Relaxed structures: Sr2Pd2Ag

Shear strain was applied to Sr2Pd2Ag between [010] and [100]. The strain is the decrease of the right angle between them, in hundredths of a radian. Indices refer to the conventional cell of the ordered crystal (Immm). Only the atoms relaxed in the strained cells.

Sr2Pd2Ag (Immm), relaxed in TM (VASP):
{"group": "Immm", "cell": {"a": 4.628, "b": 5.76, "c": 9.026}, "sites": [["Ag", "2b", 0, 0.5, 0.5], ["Pd", "4g", 0, 0.2607, 0], ["Sr", "4i", 0, 0, 0.3007]]}

Sr2Pd2Ag (Immm), relaxed in HSE03 (our DFT code):
{"group": "Immm", "cell": {"a": 4.639, "b": 5.977, "c": 9.014}, "sites": [["Ag", "2b", 0, 0.5, 0.5], ["Pd", "4g", 0, 0.2654, 0], ["Sr", "4i", 0, 0, 0.2988]]}

Sr2Pd2Ag (Immm), +0.75% shear strain between [010] and [100], relaxed in r2SCAN (our DFT code):
{"group": "C2/m", "cell": {"a": 7.432, "b": 9.017, "c": 4.637, "beta": 128.17}, "sites": [["Ag", "2c", 0, 0, 0.5], ["Pd", "4i", 0.237, 0.5, 0.738], ["Sr", "4g", 0, 0.3, 0]]}

Sr2Pd2Ag (Immm), +0.75% shear strain between [010] and [100], relaxed in PBEsol (our DFT code):
{"group": "C2/m", "cell": {"a": 7.325, "b": 8.945, "c": 4.603, "beta": 128.5}, "sites": [["Ag", "2c", 0, 0, 0.5], ["Pd", "4i", 0.2386, 0.5, 0.7398], ["Sr", "4g", 0, 0.3005, 0]]}

Sr2Pd2Ag (Immm), +0.75% shear strain between [010] and [100], relaxed in TM (VASP):
{"group": "C2/m", "cell": {"a": 7.362, "b": 9.027, "c": 4.628, "beta": 128.52}, "sites": [["Ag", "2c", 0, 0, 0.5], ["Pd", "4i", 0.2392, 0.5, 0.7402], ["Sr", "4g", 0, 0.3006, 0]]}

Sr2Pd2Ag (Immm), +0.75% shear strain between [010] and [100], relaxed in HSE06 (our DFT code):
{"group": "C2/m", "cell": {"a": 7.537, "b": 9.009, "c": 4.636, "beta": 127.53}, "sites": [["Ag", "2c", 0, 0, 0.5], ["Pd", "4i", 0.2347, 0.5, 0.7358], ["Sr", "4g", 0, 0.2988, 0]]}

Sr2Pd2Ag (Immm), +0.75% shear strain between [010] and [100], relaxed in HSE03 (our DFT code):
{"group": "C2/m", "cell": {"a": 7.539, "b": 9.014, "c": 4.639, "beta": 127.54}, "sites": [["Ag", "2c", 0, 0, 0.5], ["Pd", "4i", 0.2346, 0.5, 0.7356], ["Sr", "4g", 0, 0.2987, 0]]}

Sr2Pd2Ag (Immm), +1.5% shear strain between [010] and [100], relaxed in r2SCAN (our DFT code):
{"group": "C2/m", "cell": {"a": 7.405, "b": 9.017, "c": 4.637, "beta": 127.91}, "sites": [["Ag", "2c", 0, 0, 0.5], ["Pd", "4i", 0.237, 0.5, 0.7391], ["Sr", "4g", 0, 0.3, 0]]}

Sr2Pd2Ag (Immm), +1.5% shear strain between [010] and [100], relaxed in PBEsol (our DFT code):
{"group": "C2/m", "cell": {"a": 7.298, "b": 8.945, "c": 4.603, "beta": 128.24}, "sites": [["Ag", "2c", 0, 0, 0.5], ["Pd", "4i", 0.2386, 0.5, 0.7409], ["Sr", "4g", 0, 0.3005, 0]]}

Sr2Pd2Ag (Immm), +1.5% shear strain between [010] and [100], relaxed in TM (VASP):
{"group": "C2/m", "cell": {"a": 7.335, "b": 9.027, "c": 4.628, "beta": 128.26}, "sites": [["Ag", "2c", 0, 0, 0.5], ["Pd", "4i", 0.2392, 0.5, 0.7413], ["Sr", "4g", 0, 0.3006, 0]]}

Sr2Pd2Ag (Immm), +1.5% shear strain between [010] and [100], relaxed in HSE06 (our DFT code):
{"group": "C2/m", "cell": {"a": 7.509, "b": 9.009, "c": 4.636, "beta": 127.26}, "sites": [["Ag", "2c", 0, 0, 0.5], ["Pd", "4i", 0.2347, 0.5, 0.7368], ["Sr", "4g", 0, 0.2988, 0]]}

Sr2Pd2Ag (Immm), +1.5% shear strain between [010] and [100], relaxed in HSE03 (our DFT code):
{"group": "C2/m", "cell": {"a": 7.511, "b": 9.014, "c": 4.639, "beta": 127.28}, "sites": [["Ag", "2c", 0, 0, 0.5], ["Pd", "4i", 0.2345, 0.5, 0.7367], ["Sr", "4g", 0, 0.2987, 0]]}

Sr2Pd2Ag (Immm), +2.25% shear strain between [010] and [100], relaxed in r2SCAN (our DFT code):
{"group": "C2/m", "cell": {"a": 7.377, "b": 9.017, "c": 4.637, "beta": 127.64}, "sites": [["Ag", "2c", 0, 0, 0.5], ["Pd", "4i", 0.2369, 0.5, 0.7401], ["Sr", "4g", 0, 0.3, 0]]}

Sr2Pd2Ag (Immm), +2.25% shear strain between [010] and [100], relaxed in PBEsol (our DFT code):
{"group": "C2/m", "cell": {"a": 7.271, "b": 8.945, "c": 4.603, "beta": 127.97}, "sites": [["Ag", "2c", 0, 0, 0.5], ["Pd", "4i", 0.2385, 0.5, 0.742], ["Sr", "4g", 0, 0.3005, 0]]}

Sr2Pd2Ag (Immm), +2.25% shear strain between [010] and [100], relaxed in TM (VASP):
{"group": "C2/m", "cell": {"a": 7.308, "b": 9.027, "c": 4.628, "beta": 128.0}, "sites": [["Ag", "2c", 0, 0, 0.5], ["Pd", "4i", 0.2391, 0.5, 0.7423], ["Sr", "4g", 0, 0.3006, 0]]}

Sr2Pd2Ag (Immm), +2.25% shear strain between [010] and [100], relaxed in HSE06 (our DFT code):
{"group": "C2/m", "cell": {"a": 7.482, "b": 9.009, "c": 4.637, "beta": 126.99}, "sites": [["Ag", "2c", 0, 0, 0.5], ["Pd", "4i", 0.2346, 0.5, 0.7378], ["Sr", "4g", 0, 0.2988, 0]]}

Sr2Pd2Ag (Immm), +2.25% shear strain between [010] and [100], relaxed in HSE03 (our DFT code):
{"group": "C2/m", "cell": {"a": 7.484, "b": 9.014, "c": 4.639, "beta": 127.01}, "sites": [["Ag", "2c", 0, 0, 0.5], ["Pd", "4i", 0.2345, 0.5, 0.7377], ["Sr", "4g", 0, 0.2987, 0]]}
